Relaxed structures: W2RhAl5

In W2RhAl5, every W atom was replaced by Mo or Ta. Each began in the structure of W2RhAl5, and the atoms and the lattice relaxed within its symmetry.

W2RhAl5 (P4/mmm), relaxed in optB86b-vdW (VASP):
{"group": "P4/mmm", "cell": {"a": 3.819, "c": 8.188}, "sites": [["Al", "1c", 0.5, 0.5, 0], ["Al", "4i", 0, 0.5, 0.2582], ["Rh", "1b", 0, 0, 0.5], ["W", "1a", 0, 0, 0], ["W", "1d", 0.5, 0.5, 0.5]]}

W2RhAl5 (P4/mmm), relaxed in PBE (SIESTA):
{"group": "P4/mmm", "cell": {"a": 3.842, "c": 8.237}, "sites": [["Al", "1c", 0.5, 0.5, 0], ["Al", "4i", 0, 0.5, 0.2581], ["Rh", "1b", 0, 0, 0.5], ["W", "1a", 0, 0, 0], ["W", "1d", 0.5, 0.5, 0.5]]}

Mo2RhAl5 (P4/mmm), relaxed in PBEsol (our DFT code):
{"group": "P4/mmm", "cell": {"a": 3.805, "c": 8.132}, "sites": [["Al", "1c", 0.5, 0.5, 0], ["Al", "4i", 0, 0.5, 0.2607], ["Mo", "1a", 0, 0, 0], ["Mo", "1d", 0.5, 0.5, 0.5], ["Rh", "1b", 0, 0, 0.5]]}

Mo2RhAl5 (P4/mmm), relaxed in optB86b-vdW (VASP):
{"group": "P4/mmm", "cell": {"a": 3.821, "c": 8.176}, "sites": [["Al", "1c", 0.5, 0.5, 0], ["Al", "4i", 0, 0.5, 0.2605], ["Mo", "1a", 0, 0, 0], ["Mo", "1d", 0.5, 0.5, 0.5], ["Rh", "1b", 0, 0, 0.5]]}

Mo2RhAl5 (P4/mmm), relaxed in r2SCAN (our DFT code):
{"group": "P4/mmm", "cell": {"a": 3.811, "c": 8.163}, "sites": [["Al", "1c", 0.5, 0.5, 0], ["Al", "4i", 0, 0.5, 0.26], ["Mo", "1a", 0, 0, 0], ["Mo", "1d", 0.5, 0.5, 0.5], ["Rh", "1b", 0, 0, 0.5]]}

Mo2RhAl5 (P4/mmm), relaxed in PBE (SIESTA):
{"group": "P4/mmm", "cell": {"a": 3.845, "c": 8.224}, "sites": [["Al", "1c", 0.5, 0.5, 0], ["Al", "4i", 0, 0.5, 0.2603], ["Mo", "1a", 0, 0, 0], ["Mo", "1d", 0.5, 0.5, 0.5], ["Rh", "1b", 0, 0, 0.5]]}

Ta2RhAl5 (P4/mmm), relaxed in optB86b-vdW (VASP):
{"group": "P4/mmm", "cell": {"a": 3.861, "c": 8.434}, "sites": [["Al", "1c", 0.5, 0.5, 0], ["Al", "4i", 0, 0.5, 0.2561], ["Rh", "1b", 0, 0, 0.5], ["Ta", "1a", 0, 0, 0], ["Ta", "1d", 0.5, 0.5, 0.5]]}

Ta2RhAl5 (P4/mmm), relaxed in r2SCAN (our DFT code):
{"group": "P4/mmm", "cell": {"a": 3.847, "c": 8.424}, "sites": [["Al", "1c", 0.5, 0.5, 0], ["Al", "4i", 0, 0.5, 0.2554], ["Rh", "1b", 0, 0, 0.5], ["Ta", "1a", 0, 0, 0], ["Ta", "1d", 0.5, 0.5, 0.5]]}

Ta2RhAl5 (P4/mmm), relaxed in PBE (SIESTA):
{"group": "P4/mmm", "cell": {"a": 3.878, "c": 8.484}, "sites": [["Al", "1c", 0.5, 0.5, 0], ["Al", "4i", 0, 0.5, 0.2562], ["Rh", "1b", 0, 0, 0.5], ["Ta", "1a", 0, 0, 0], ["Ta", "1d", 0.5, 0.5, 0.5]]}

Ta2RhAl5 (P4/mmm), held on the lattice of W2RhAl5, relaxed in PBEsol (our DFT code):
{"group": "P4/mmm", "cell": {"a": 3.804, "c": 8.152}, "sites": [["Al", "1c", 0.5, 0.5, 0], ["Al", "4i", 0, 0.5, 0.2552], ["Rh", "1b", 0, 0, 0.5], ["Ta", "1a", 0, 0, 0], ["Ta", "1d", 0.5, 0.5, 0.5]]}

Ta2RhAl5 (P4/mmm), held on the lattice of W2RhAl5, relaxed in optB86b-vdW (VASP):
{"group": "P4/mmm", "cell": {"a": 3.819, "c": 8.188}, "sites": [["Al", "1c", 0.5, 0.5, 0], ["Al", "4i", 0, 0.5, 0.2549], ["Rh", "1b", 0, 0, 0.5], ["Ta", "1a", 0, 0, 0], ["Ta", "1d", 0.5, 0.5, 0.5]]}

Ta2RhAl5 (P4/mmm), held on the lattice of W2RhAl5, relaxed in r2SCAN (our DFT code):
{"group": "P4/mmm", "cell": {"a": 3.807, "c": 8.176}, "sites": [["Al", "1c", 0.5, 0.5, 0], ["Al", "4i", 0, 0.5, 0.2544], ["Rh", "1b", 0, 0, 0.5], ["Ta", "1a", 0, 0, 0], ["Ta", "1d", 0.5, 0.5, 0.5]]}

Ta2RhAl5 (P4/mmm), held on the lattice of W2RhAl5, relaxed in PBE (SIESTA):
{"group": "P4/mmm", "cell": {"a": 3.842, "c": 8.237}, "sites": [["Al", "1c", 0.5, 0.5, 0], ["Al", "4i", 0, 0.5, 0.255], ["Rh", "1b", 0, 0, 0.5], ["Ta", "1a", 0, 0, 0], ["Ta", "1d", 0.5, 0.5, 0.5]]}
